Relaxed structures: Zr5Hg

In Zr5Hg, every Zr atom was replaced by Hf or Ta. Each began in the structure of Zr5Hg, and the atoms and the lattice relaxed within its symmetry.

Zr5Hg (P4/mmm), relaxed in TPSS (VASP):
{"group": "P4/mmm", "cell": {"a": 3.175, "c": 13.297}, "sites": [["Hg", "1d", 0.5, 0.5, 0.5], ["Zr", "1a", 0, 0, 0], ["Zr", "2g", 0, 0, 0.3379], ["Zr", "2h", 0.5, 0.5, 0.168]]}

Zr5Hg (P4/mmm), relaxed in rev-vdW-DF2 (CP2K):
{"group": "P4/mmm", "cell": {"a": 3.187, "c": 13.338}, "sites": [["Hg", "1d", 0.5, 0.5, 0.5], ["Zr", "1a", 0, 0, 0], ["Zr", "2g", 0, 0, 0.3377], ["Zr", "2h", 0.5, 0.5, 0.1679]]}

Hf5Hg (P4/mmm), relaxed in PBEsol (our DFT code):
{"group": "P4/mmm", "cell": {"a": 3.128, "c": 12.989}, "sites": [["Hf", "1a", 0, 0, 0], ["Hf", "2g", 0, 0, 0.3362], ["Hf", "2h", 0.5, 0.5, 0.1702], ["Hg", "1d", 0.5, 0.5, 0.5]]}

Hf5Hg (P4/mmm), relaxed in LDA (GPAW):
{"group": "P4/mmm", "cell": {"a": 3.091, "c": 12.88}, "sites": [["Hf", "1a", 0, 0, 0], ["Hf", "2g", 0, 0, 0.3354], ["Hf", "2h", 0.5, 0.5, 0.1691], ["Hg", "1d", 0.5, 0.5, 0.5]]}

Hf5Hg (P4/mmm), relaxed in TPSS (VASP):
{"group": "P4/mmm", "cell": {"a": 3.149, "c": 13.069}, "sites": [["Hf", "1a", 0, 0, 0], ["Hf", "2g", 0, 0, 0.3357], ["Hf", "2h", 0.5, 0.5, 0.1704], ["Hg", "1d", 0.5, 0.5, 0.5]]}

Hf5Hg (P4/mmm), relaxed in MS-PBEl (VASP):
{"group": "P4/mmm", "cell": {"a": 3.151, "c": 13.006}, "sites": [["Hf", "1a", 0, 0, 0], ["Hf", "2g", 0, 0, 0.3368], ["Hf", "2h", 0.5, 0.5, 0.1712], ["Hg", "1d", 0.5, 0.5, 0.5]]}

Hf5Hg (P4/mmm), relaxed in HSE06 (our DFT code):
{"group": "P4/mmm", "cell": {"a": 3.205, "c": 13.034}, "sites": [["Hf", "1a", 0, 0, 0], ["Hf", "2g", 0, 0, 0.3401], ["Hf", "2h", 0.5, 0.5, 0.1745], ["Hg", "1d", 0.5, 0.5, 0.5]]}

Ta5Hg (P4/mmm), unstable to distortion according to a learned potential, relaxed in PBEsol (our DFT code):
{"group": "P4/mmm", "cell": {"a": 2.795, "c": 13.941}, "sites": [["Hg", "1d", 0.5, 0.5, 0.5], ["Ta", "1a", 0, 0, 0], ["Ta", "2g", 0, 0, 0.3336], ["Ta", "2h", 0.5, 0.5, 0.1693]]}

Ta5Hg (P4/mmm), unstable to distortion according to a learned potential, relaxed in LDA (GPAW):
{"group": "P4/mmm", "cell": {"a": 2.768, "c": 13.867}, "sites": [["Hg", "1d", 0.5, 0.5, 0.5], ["Ta", "1a", 0, 0, 0], ["Ta", "2g", 0, 0, 0.3334], ["Ta", "2h", 0.5, 0.5, 0.1692]]}

Ta5Hg (P4/mmm), unstable to distortion according to a learned potential, relaxed in TPSS (VASP):
{"group": "P4/mmm", "cell": {"a": 2.818, "c": 13.991}, "sites": [["Hg", "1d", 0.5, 0.5, 0.5], ["Ta", "1a", 0, 0, 0], ["Ta", "2g", 0, 0, 0.3328], ["Ta", "2h", 0.5, 0.5, 0.1688]]}

Ta5Hg (P4/mmm), unstable to distortion according to a learned potential, relaxed in MS-PBEl (VASP):
{"group": "P4/mmm", "cell": {"a": 2.801, "c": 13.991}, "sites": [["Hg", "1d", 0.5, 0.5, 0.5], ["Ta", "1a", 0, 0, 0], ["Ta", "2g", 0, 0, 0.3333], ["Ta", "2h", 0.5, 0.5, 0.1694]]}

Ta5Hg (P4/mmm), unstable to distortion according to a learned potential, relaxed in HSE06 (our DFT code):
{"group": "P4/mmm", "cell": {"a": 2.824, "c": 13.999}, "sites": [["Hg", "1d", 0.5, 0.5, 0.5], ["Ta", "1a", 0, 0, 0], ["Ta", "2g", 0, 0, 0.3329], ["Ta", "2h", 0.5, 0.5, 0.1697]]}

Ta5Hg (P4/mmm), unstable to distortion according to a learned potential, relaxed in rev-vdW-DF2 (CP2K):
{"group": "P4/mmm", "cell": {"a": 2.819, "c": 14.042}, "sites": [["Hg", "1d", 0.5, 0.5, 0.5], ["Ta", "1a", 0, 0, 0], ["Ta", "2g", 0, 0, 0.3322], ["Ta", "2h", 0.5, 0.5, 0.1686]]}

Ta5Hg (P4/mmm), held on the lattice of Zr5Hg, relaxed in r2SCAN (our DFT code):
{"group": "P4/mmm", "cell": {"a": 3.196, "c": 13.33}, "sites": [["Hg", "1d", 0.5, 0.5, 0.5], ["Ta", "1a", 0, 0, 0], ["Ta", "2g", 0, 0, 0.268], ["Ta", "2h", 0.5, 0.5, 0.1354]]}

Ta5Hg (P4/mmm), held on the lattice of Zr5Hg, relaxed in PBEsol (our DFT code):
{"group": "P4/mmm", "cell": {"a": 3.146, "c": 13.187}, "sites": [["Hg", "1d", 0.5, 0.5, 0.5], ["Ta", "1a", 0, 0, 0], ["Ta", "2g", 0, 0, 0.2793], ["Ta", "2h", 0.5, 0.5, 0.1386]]}

Ta5Hg (P4/mmm), held on the lattice of Zr5Hg, relaxed in LDA (GPAW):
{"group": "P4/mmm", "cell": {"a": 3.111, "c": 13.073}, "sites": [["Hg", "1d", 0.5, 0.5, 0.5], ["Ta", "1a", 0, 0, 0], ["Ta", "2g", 0, 0, 0.2819], ["Ta", "2h", 0.5, 0.5, 0.1394]]}

Ta5Hg (P4/mmm), held on the lattice of Zr5Hg, relaxed in TPSS (VASP):
{"group": "P4/mmm", "cell": {"a": 3.175, "c": 13.297}, "sites": [["Hg", "1d", 0.5, 0.5, 0.5], ["Ta", "1a", 0, 0, 0], ["Ta", "2g", 0, 0, 0.2766], ["Ta", "2h", 0.5, 0.5, 0.1372]]}

Ta5Hg (P4/mmm), held on the lattice of Zr5Hg, relaxed in MS-PBEl (VASP):
{"group": "P4/mmm", "cell": {"a": 3.197, "c": 13.272}, "sites": [["Hg", "1d", 0.5, 0.5, 0.5], ["Ta", "1a", 0, 0, 0], ["Ta", "2g", 0, 0, 0.2526], ["Ta", "2h", 0.5, 0.5, 0.1325]]}

Ta5Hg (P4/mmm), held on the lattice of Zr5Hg, relaxed in HSE06 (our DFT code):
{"group": "P4/mmm", "cell": {"a": 3.234, "c": 13.092}, "sites": [["Hg", "1d", 0.5, 0.5, 0.5], ["Ta", "1a", 0, 0, 0], ["Ta", "2g", 0, 0, 0.262], ["Ta", "2h", 0.5, 0.5, 0.1353]]}
